Relaxed structures: Mg2ZnO3

In Mg2ZnO3, one O atom in 27 (next to 6 Mg) was replaced by N, P or S. All runs used one cell of 54 atoms, in which the atoms and the lattice relaxed.

N substituting for O (next to 6 Mg) in Mg2ZnO3 (P-3m1), 1 in 27, spin-polarized, relaxed in PBE:
{"group": "R-3m", "cell": {"a": 9.124, "c": 22.128}, "sites": [["Mg", "18h", 0.1067, 0.5533, 0.721], ["Mg", "18h", 0.1108, 0.2216, 0.7221], ["Mg", "18h", 0.1109, 0.5555, 0.0551], ["N", "3a", 0, 0, 0], ["O", "6c", 0, 0, 0.333], ["O", "18f", 0, 0.3368, 0], ["O", "18h", 0.1109, 0.2217, 0.5575], ["O", "18h", 0.1111, 0.5555, 0.5578], ["O", "18h", 0.1111, 0.2222, 0.2235], ["Zn", "3b", 0, 0, 0.5], ["Zn", "6c", 0, 0, 0.1657], ["Zn", "18g", 0, 0.3331, 0.5]]}

P substituting for O (next to 6 Mg) in Mg2ZnO3 (P-3m1), 1 in 27, spin-polarized, relaxed in PBE:
{"group": "R-3m", "cell": {"a": 9.23, "c": 22.36}, "sites": [["Mg", "18h", 0.0897, 0.5449, 0.7259], ["Mg", "18h", 0.1101, 0.5551, 0.0548], ["Mg", "18h", 0.1109, 0.2218, 0.722], ["O", "6c", 0, 0, 0.3332], ["O", "18f", 0, 0.3409, 0], ["O", "18h", 0.1072, 0.5536, 0.5556], ["O", "18h", 0.1087, 0.2174, 0.5567], ["O", "18h", 0.1105, 0.5553, 0.8901], ["P", "3a", 0, 0, 0], ["Zn", "3b", 0, 0, 0.5], ["Zn", "6c", 0, 0, 0.166], ["Zn", "18g", 0, 0.3353, 0.5]]}

S substituting for O (next to 6 Mg) in Mg2ZnO3 (P-3m1), 1 in 27, relaxed in PBE:
{"group": "R-3m", "cell": {"a": 9.191, "c": 22.387}, "sites": [["Mg", "18h", 0.0941, 0.547, 0.7264], ["Mg", "18h", 0.1102, 0.5551, 0.0548], ["Mg", "18h", 0.1111, 0.2222, 0.7218], ["O", "6c", 0, 0, 0.3333], ["O", "18f", 0, 0.338, 0], ["O", "18h", 0.1078, 0.5539, 0.5556], ["O", "18h", 0.1091, 0.2183, 0.5568], ["O", "18h", 0.1106, 0.5553, 0.8906], ["S", "3a", 0, 0, 0], ["Zn", "3b", 0, 0, 0.5], ["Zn", "6c", 0, 0, 0.1668], ["Zn", "18g", 0, 0.3353, 0.5]]}
